Monoclinic TaW2MoP4 from first principles

The starting structure is that of MoP (P-6m2), with 1/2 of the Mo replaced by W and 1/4 of the Mo replaced by Ta in one ordered arrangement.

The geometry is from r2SCAN (our DFT code, 500 eV cutoff) under symmetry constraints. Values from PBEsol (our DFT code) follow a separate relaxation.

Computing times, on virtual CPUs of a shared AMD EPYC server
Method | k-points | One run
r2SCAN (our DFT code) | 9×9×6 | 2.3 min on 1 CPU
PBEsol (our DFT code) | 9×9×6 | 99 s on 1 CPU
MS-B86bl (VASP) | 9×9×6 | not given
revTPSS (VASP) | 9×9×6 | not given
HSE06 (our DFT code) | 7×7×5 | 2.4 min on 4 CPUs
HSE12s (our DFT code) | 7×7×5 | 2.3 min on 4 CPUs
PBEsol+DMFT (w2dynamics) | 8×8×8 | not given
One run is the wall time to compute the 8-atom cell from scratch, at fixed geometry with those k-points, plus any analysis of its bands, orbitals and charges, which differs between methods. DMFT's k-points and times are for primitive cells, which can have fewer atoms, and one run covers its bands and all the iterations of its loop.

The formation energy's elemental references include orthorhombic P. The resistivity is only the part that phonons cause in a perfect, ordered crystal, by the Boltzmann equation with harmonic phonons and no thermal expansion. In tests, half of 74 compounds measured 1.1 to 2 times r2SCAN's value, or 1.2 to 2.1 times PBEsol's, in part from their defects. A quarter measured more, carbides often several times as much, and a few about a third less than was computed. Spin-orbit coupling is left out, and can matter with Ta or W: in tests with Ta, W, Re, Ir and Pt, leaving it out put the resistivity 4 to 36% low. The mean over directions is the inverse of the mean conductivity, and is near a polycrystal's value.

Monoclinic, C2 (No. 5), with a = 7.216 Å, b = 5.634 Å, c = 6.510 Å, β = 116.9°
P 4c (0.252, 0.169, 0.378), 4c (0.248, 0.664, 0.126)
Mo 2b (0, 0.002, 1/2)
Ta 2a (0, 0.001, 0)
W 4c (0.000, 0.499, 0.252)

Formation energy (eV/atom): r2SCAN gives −0.636, PBEsol gives −0.693
Volume per atom (Å³): r2SCAN gives 14.76, PBEsol gives 14.51
Resistivity from phonons at 300 K (mean over directions), in μΩ cm: r2SCAN gives 19.9, PBEsol gives 17.4
Bulk modulus (GPa): PBEsol gives 242

It has no band gap in r2SCAN, and the states at the Fermi level are mainly W d and Mo d. It has none in HSE06 or HSE12s either. Dynamical mean-field theory (PBEsol+DMFT in w2dynamics; U = 3.2 eV and J = 0.53 eV on Mo d; a static U of 2 eV on P p) describes the paramagnet at 600 K. Such results depend on U and J, and some true Mott insulators stay metals. The paramagnet is a Fermi liquid. It has a mass enhancement of 1.0 and no large unscreened d moment.

At 0 K, r2SCAN finds no imaginary vibration in a supercell of 144 atoms.